Relaxed structures: Ge6Si3C

In Ge6Si3C, every Ge atom was replaced by Sn or Pb. Each began in the structure of Ge6Si3C, and the atoms and the lattice relaxed within its symmetry.

Ge6Si3C (R3m), relaxed in r2SCAN (VASP):
{"group": "R3m", "cell": {"a": 3.827, "c": 46.878}, "sites": [["C", "3a", 0, 0, 0.0007], ["Ge", "3a", 0, 0, 0.0431], ["Ge", "3a", 0, 0, 0.2526], ["Ge", "3a", 0, 0, 0.3961], ["Ge", "3a", 0, 0, 0.448], ["Ge", "3a", 0, 0, 0.6549], ["Ge", "3a", 0, 0, 0.8503], ["Si", "3a", 0, 0, 0.2015], ["Si", "3a", 0, 0, 0.6036], ["Si", "3a", 0, 0, 0.7992]]}

Ge6Si3C (R3m), relaxed in PBEsol (Quantum ESPRESSO):
{"group": "R3m", "cell": {"a": 3.817, "c": 46.877}, "sites": [["C", "3a", 0, 0, 0.9996], ["Ge", "3a", 0, 0, 0.1497], ["Ge", "3a", 0, 0, 0.3449], ["Ge", "3a", 0, 0, 0.552], ["Ge", "3a", 0, 0, 0.6039], ["Ge", "3a", 0, 0, 0.7473], ["Ge", "3a", 0, 0, 0.9573], ["Si", "3a", 0, 0, 0.2007], ["Si", "3a", 0, 0, 0.3962], ["Si", "3a", 0, 0, 0.7984]]}

Sn6Si3C (R3m), relaxed in r2SCAN (VASP):
{"group": "R3m", "cell": {"a": 4.198, "c": 52.04}, "sites": [["C", "3a", 0, 0, 0.9974], ["Si", "3a", 0, 0, 0.2024], ["Si", "3a", 0, 0, 0.6028], ["Si", "3a", 0, 0, 0.8018], ["Sn", "3a", 0, 0, 0.0394], ["Sn", "3a", 0, 0, 0.2525], ["Sn", "3a", 0, 0, 0.3973], ["Sn", "3a", 0, 0, 0.4514], ["Sn", "3a", 0, 0, 0.6531], ["Sn", "3a", 0, 0, 0.8519]]}

Sn6Si3C (R3m), relaxed in PBEsol (Quantum ESPRESSO):
{"group": "R3m", "cell": {"a": 4.173, "c": 51.926}, "sites": [["C", "3a", 0, 0, 0.9972], ["Si", "3a", 0, 0, 0.2025], ["Si", "3a", 0, 0, 0.6029], ["Si", "3a", 0, 0, 0.8019], ["Sn", "3a", 0, 0, 0.0392], ["Sn", "3a", 0, 0, 0.2525], ["Sn", "3a", 0, 0, 0.3974], ["Sn", "3a", 0, 0, 0.4514], ["Sn", "3a", 0, 0, 0.6532], ["Sn", "3a", 0, 0, 0.8519]]}

Pb6Si3C (R3m), unstable to distortion according to a learned potential, relaxed in PBEsol (Quantum ESPRESSO):
{"group": "R3m", "cell": {"a": 4.304, "c": 54.956}, "sites": [["C", "3a", 0, 0, 0.9956], ["Pb", "3a", 0, 0, 0.0363], ["Pb", "3a", 0, 0, 0.2519], ["Pb", "3a", 0, 0, 0.3991], ["Pb", "3a", 0, 0, 0.4538], ["Pb", "3a", 0, 0, 0.6516], ["Pb", "3a", 0, 0, 0.8529], ["Si", "3a", 0, 0, 0.203], ["Si", "3a", 0, 0, 0.6019], ["Si", "3a", 0, 0, 0.804]]}
